Relaxed structures: In2AlPAs2

Films of In2AlPAs2 with (010) faces were cut to different thicknesses. Each has the bulk's composition, and bare surfaces. Indices refer to the conventional cell of the ordered crystal (Cm). The in-plane lattice was held at the bulk's, and all atoms relaxed.

The (010) surface of In2AlPAs2 (Cm), 4.1 Å film, relaxed in LDA (VASP):
12
Lattice="12.3481 -0.0001 0 -0.0165 5.8281 0 0 0 15.0594" pbc="T T F"
As 2.026 2.822 6.146
As 6.309 2.62 6.206
P 10.166 2.622 6.398
In 4.099 1.672 7.177
Al 8.255 1.679 7.308
In 12.326 1.697 7.258
Al 2.072 4.593 7.752
In 6.144 4.611 7.801
In 10.265 4.586 7.882
P 3.983 5.536 8.661
As 0.127 5.534 8.853
As 8.192 5.736 8.913

The (010) surface of In2AlPAs2 (Cm), 8.2 Å film, relaxed in LDA (VASP):
24
Lattice="12.3481 -0.0001 0 -0.0165 5.8281 0 0 0 19.1781" pbc="T T F"
As 6.296 2.876 6.176
As 2.06 3.069 6.242
P 10.147 2.868 6.293
In 4.131 1.694 6.975
Al 8.262 1.757 7.04
In 12.289 1.763 6.958
Al 2.095 4.242 8.389
In 6.147 4.234 8.419
In 10.237 4.166 8.463
As 0.068 5.609 8.594
P 4.015 5.611 8.587
As 8.218 5.822 8.693
As 2.052 2.908 10.485
As 6.25 2.694 10.584
P 10.197 2.697 10.591
In 4.071 1.252 10.715
Al 8.277 1.328 10.789
In 12.329 1.32 10.759
Al 2.08 4.671 12.138
In 10.297 4.608 12.204
In 6.106 4.677 12.22
As 8.243 0.155 12.936
P 3.965 5.782 12.885
As 0.114 5.79 13.002
